Relaxed structures: VPdPt

The Pd and Pt atoms of VPdPt were arranged in different patterns on the sites that they share. All patterns used one cell of 12 atoms with 8 of these sites, and the atoms and the lattice relaxed.

VPdPt (Pmmm), relaxed in r2SCAN:
{"group": "Pmmm", "cell": {"a": 2.716, "b": 3.791, "c": 8.299}, "sites": [["Pd", "2q", 0, 0, 0.3402], ["Pt", "2t", 0.5, 0.5, 0.1635], ["V", "1a", 0, 0, 0], ["V", "1h", 0.5, 0.5, 0.5]]}

VPdPt (Pmmm), relaxed in PBEsol:
{"group": "Pmmm", "cell": {"a": 2.701, "b": 3.776, "c": 8.234}, "sites": [["Pd", "2q", 0, 0, 0.3399], ["Pt", "2t", 0.5, 0.5, 0.1636], ["V", "1a", 0, 0, 0], ["V", "1h", 0.5, 0.5, 0.5]]}

VPdPt (Fddd), relaxed in PBEsol:
{"group": "Fddd", "origin": 2, "cell": {"a": 5.415, "b": 7.51, "c": 16.52}, "sites": [["Pd", "16g", 0.125, 0.125, 0.2927], ["Pt", "16g", 0.125, 0.125, 0.454], ["V", "8a", 0.125, 0.125, 0.125], ["V", "8b", 0.125, 0.125, 0.625]]}

VPdPt (Fmm2), relaxed in PBEsol:
{"group": "Fmm2", "cell": {"a": 5.405, "b": 7.545, "c": 16.489}, "sites": [["Pd", "4a", 0, 0, 0.0816], ["Pd", "4a", 0, 0, 0.9196], ["Pd", "8b", 0.25, 0.25, 0.1679], ["Pt", "4a", 0, 0, 0.4199], ["Pt", "4a", 0, 0, 0.5816], ["Pt", "8b", 0.25, 0.25, 0.3295], ["V", "4a", 0, 0, 0.2531], ["V", "4a", 0, 0, 0.7487], ["V", "8b", 0.25, 0.25, 0.0004]]}

VPdPt (Pmmn), relaxed in r2SCAN:
{"group": "Pmmn", "origin": 2, "cell": {"a": 2.714, "b": 3.789, "c": 8.32}, "sites": [["Pd", "2a", 0.25, 0.25, 0.5845], ["Pt", "2a", 0.25, 0.25, 0.907], ["V", "2a", 0.25, 0.25, 0.2485]]}

VPdPt (Pmmn), relaxed in PBEsol:
{"group": "Pmmn", "origin": 2, "cell": {"a": 2.7, "b": 3.776, "c": 8.249}, "sites": [["Pd", "2a", 0.25, 0.25, 0.5846], ["Pt", "2a", 0.25, 0.25, 0.9076], ["V", "2a", 0.25, 0.25, 0.249]]}
